Relaxed structures: Zr2GeSiO8

One point defect at a time was put into Zr2GeSiO8: O vacancy (next to 1 Ge and 1 Zr); Zr vacancy; Ge-on-Zr antisite. The perfect cell has 24 atoms. Its lattice was held, and the atoms relaxed.

A neutral O vacancy (next to 1 Ge and 1 Zr) in Zr2GeSiO8 (P-4m2), 24-atom cell, relaxed in PBEsol (GPAW):
23
Lattice="5.9202 5.9202 0 5.9202 -5.9202 0 -5.9202 0 -8.3969" pbc="T T T"
Si -2.944 -2.926 -8.378
Si -2.944 2.926 -8.378
O 2.908 -1.632 -7.451
O 2.908 1.632 -7.451
O -2.822 -1.587 -7.362
O -2.822 1.587 -7.362
Zr -2.825 0 -6.279
Zr 2.905 0 -6.347
O 1.296 0 -5.302
O 4.54 0 -5.239
O 7.469 0 -5.163
Ge -0.334 0 -4.439
Ge 5.954 0 -4.182
O -0.138 -1.397 -3.263
O -0.138 1.397 -3.263
O 5.995 -1.435 -3.159
O 5.995 1.435 -3.159
Zr 5.929 -3.043 -2.055
Zr 5.929 3.043 -2.055
O 7.543 -3.14 -0.905
O 4.328 -2.96 -0.918
O 4.328 2.96 -0.918
O 7.543 3.14 -0.905

A neutral Zr vacancy in Zr2GeSiO8 (P-4m2), 24-atom cell, spin-polarized, relaxed in PBEsol (GPAW):
{"group": "Fmm2", "cell": {"a": 11.84, "b": 11.84, "c": 16.794}, "sites": [["Ge", "8d", 0.2391, 0, 0.9969], ["O", "8c", 0, 0.1288, 0.3021], ["O", "8c", 0, 0.1618, 0.8217], ["O", "8d", 0.1128, 0, 0.9389], ["O", "8d", 0.1368, 0, 0.4372], ["O", "16e", 0.113, 0.2474, 0.6925], ["O", "16e", 0.2462, 0.1192, 0.0601], ["Si", "8c", 0, 0.2445, 0.248], ["Zr", "4a", 0, 0, 0.3746], ["Zr", "8b", 0.25, 0.25, 0.1274]]}

A neutral Ge-on-Zr antisite in Zr2GeSiO8 (P-4m2), 24-atom cell, relaxed in PBEsol (GPAW):
{"group": "Fmm2", "cell": {"a": 11.84, "b": 11.84, "c": 16.794}, "sites": [["Ge", "4a", 0, 0, 0.87], ["Ge", "8d", 0.2398, 0, 0.9957], ["O", "8c", 0, 0.1244, 0.8112], ["O", "8c", 0, 0.1425, 0.3083], ["O", "8d", 0.1228, 0, 0.9298], ["O", "8d", 0.135, 0, 0.4372], ["O", "16e", 0.1146, 0.2388, 0.6976], ["O", "16e", 0.2378, 0.1199, 0.0591], ["Si", "8c", 0, 0.2394, 0.7544], ["Zr", "4a", 0, 0, 0.3703], ["Zr", "8b", 0.25, 0.25, 0.1299]]}
